Cubic NiZnAs from first principles

The starting structure is a calculated one from the Open Quantum Materials Database.

We optimised the atoms and lattice with plane-wave r2SCAN in our DFT code, keeping the symmetry. For comparison we relaxed it with PBEsol (our DFT code).

Computing times, on virtual CPUs of a shared AMD EPYC server
Method | k-points | One run
r2SCAN (our DFT code) | 12×12×12 | 22 s on 1 CPU
PBEsol (our DFT code) | 12×12×12 | 19 s on 1 CPU
OFR2 (VASP) | 12×12×12 | not given
r2SCAN+rVV10 (our DFT code) | 12×12×12 | 16 s on 1 CPU
HSE06 (our DFT code) | 10×10×10 | 40 s on 4 CPUs
RPA@r2SCAN (VASP) | n/a | not given
PBEsol+DMFT (w2dynamics) | 18×18×18 | not given
One run is the wall time to compute the 3-atom cell from scratch, at fixed geometry with those k-points, plus any analysis of its bands, orbitals and charges, which differs between methods. The RPA's time for a cell covers about twenty starts of its program, on the primitive cell and several k-meshes, which count as one run. DMFT's k-points and times are for primitive cells, which can have fewer atoms, and one run covers its bands and all the iterations of its loop.

The properties listed below are for a state with no moment on Ni. The plasma energy is the unscreened one, from the bands' slopes on the Fermi surface, which was sampled on a fine grid of its own, and not on the k-mesh. It is not the plasmon's energy, which is shifted by transitions between bands. Among metals that have been measured, Drude fits to optical data mostly come within 10% of such values for simple and noble metals. They are up to about 40% lower for transition metals and their compounds, and lower still for strongly correlated ones. The resistivity is only the part that phonons cause in a perfect, ordered crystal, by the Boltzmann equation with harmonic phonons and no thermal expansion. In tests, half of 74 compounds measured 1.1 to 2 times r2SCAN's value, or 1.2 to 2.1 times PBEsol's, in part from their defects. A quarter measured more, carbides often several times as much, and a few about a third less than was computed.

The crystal is cubic (F-43m). Its primitive cell in JSON:
{"lattice_angstrom": [[0.0, 2.8073, 2.8073], [2.8073, 0.0, 2.8073], [2.8073, 2.8073, 0.0]], "species": ["Ni", "Zn", "As"], "fractional": [[0.0, 0.0, 0.0], [0.75, 0.75, 0.75], [0.25, 0.25, 0.25]]}

Formation energy (eV/atom): r2SCAN gives −0.258, PBEsol gives −0.252
Volume per atom (Å³): r2SCAN gives 14.75, PBEsol gives 14.61
Resistivity from phonons at 300 K (mean over directions), in μΩ cm: r2SCAN gives 19.2, PBEsol gives 13.1
Drude plasma energy (mean over directions), in eV: r2SCAN gives 6.30, PBEsol gives 6.32

It has no band gap in r2SCAN, and the states at the Fermi level are mainly Ni d and As p. It has none in HSE06 either. Dynamical mean-field theory (PBEsol+DMFT in w2dynamics; U = 8.5 eV and J = 0.93 eV on Ni d; a static U of 2 eV on As p) describes the paramagnet at 600 K. Such results depend on U and J, and some true Mott insulators stay metals. The paramagnet is a Fermi liquid. It has a mass enhancement of 1.2 and no large unscreened d moment.

At 0 K, r2SCAN finds no imaginary vibration in a supercell of 192 atoms. The RPA's numerical error is about 5 meV per atom in a crystal with a clear gap and 15 in one without, or at times three times that, so it doesn't resolve smaller differences. Its formation energies count from magnetic elements whose own energies can be 0.1 to 0.2 eV per atom off. In RPA@r2SCAN (VASP), at the r2SCAN geometry, this crystal's formation energy from the elements is −0.251 eV/atom.